Relaxed structures: Hg2STe

The crystal structure of Hg2STe was changed from Pmmn to R-3m or P4/mmm. The composition was held, and the atoms and the lattice relaxed within each structure's symmetry.

Hg2STe (R-3m), unstable to distortion according to a learned potential, relaxed in PBEsol:
{"group": "R-3m", "cell": {"a": 4.018, "c": 20.291}, "sites": [["Hg", "6c", 0, 0, 0.2585], ["S", "3a", 0, 0, 0], ["Te", "3b", 0, 0, 0.5]]}

Hg2STe (P4/mmm), unstable to distortion according to a learned potential, relaxed in PBEsol:
{"group": "P4/mmm", "cell": {"a": 4.083, "c": 5.735}, "sites": [["Hg", "1a", 0, 0, 0], ["Hg", "1d", 0.5, 0.5, 0.5], ["S", "1b", 0, 0, 0.5], ["Te", "1c", 0.5, 0.5, 0]]}
